Relaxed structures: BiInSe3

One point defect at a time was put into a sheet of BiInSe3: Se vacancy (next to 1 Bi and 2 In); In vacancy. The perfect cell has 20 atoms. Its lattice was held, and the atoms relaxed.

A sheet of BiInSe3, relaxed in PBE (VASP):
20
Lattice="4.0804 7.1256 0 -8.1608 0 0 0 0 19.7617" pbc="T T F"
Se -4.08 1.242 6.478
Se 0 1.242 6.478
Se -2.04 4.693 6.553
Se 2.04 4.693 6.553
In -4.08 3.569 7.988
In 0 3.569 7.988
Bi -2.04 7.119 7.987
Bi 2.04 7.119 7.987
Se -6.121 2.561 9.801
Se -2.04 2.561 9.801
Se -4.08 5.762 9.961
Se 0 5.762 9.961
Bi -4.08 1.204 11.775
Bi 0 1.204 11.775
In -2.04 4.754 11.774
In 2.04 4.754 11.774
Se -4.08 3.631 13.209
Se 0 3.631 13.209
Se -2.04 7.082 13.283
Se 2.04 7.082 13.283

A neutral Se vacancy (next to 1 Bi and 2 In) in a sheet of BiInSe3, 20-atom cell, spin-polarized, relaxed in PBE (VASP):
19
Lattice="4.0804 7.1256 0 -8.1608 0 0 0 0 19.7617" pbc="T T F"
Se -4.102 1.477 6.459
Se 0.022 1.477 6.459
Se -2.04 4.738 6.561
Bi -2.04 0.077 7.796
Bi -6.121 0.085 7.902
In -3.908 3.556 8.225
In -0.172 3.556 8.225
Se -6.121 2.588 9.76
Se -4.16 5.85 9.8
Se 0.079 5.85 9.8
Se -2.04 2.45 9.901
In -2.04 4.598 11.744
In 2.04 4.714 11.704
Bi -4.116 1.113 11.861
Bi 0.035 1.113 11.861
Se -4.143 3.563 13.208
Se 0.062 3.563 13.208
Se -2.04 6.914 13.301
Se 2.04 7.005 13.289

A neutral In vacancy in a sheet of BiInSe3, 20-atom cell, spin-polarized, relaxed in PBE (VASP):
19
Lattice="4.0804 7.1256 0 -8.1608 0 0 0 0 19.7617" pbc="T T F"
Se 0 0.885 6.33
Se -4.08 1.201 6.492
Se -1.976 4.681 6.655
Se 1.976 4.681 6.655
In -4.08 3.571 7.901
Bi -2.075 7.073 7.991
Bi 2.075 7.073 7.991
Se -6.045 2.593 9.875
Se -2.116 2.593 9.875
Se -4.08 5.818 9.967
Se 0 5.863 10.075
Bi -4.08 1.281 11.59
Bi 0 1.234 11.704
In -2.017 4.781 11.806
In 2.017 4.781 11.806
Se -6.146 0.012 13.24
Se -2.015 0.012 13.24
Se 0 3.607 13.23
Se -4.08 3.669 13.194
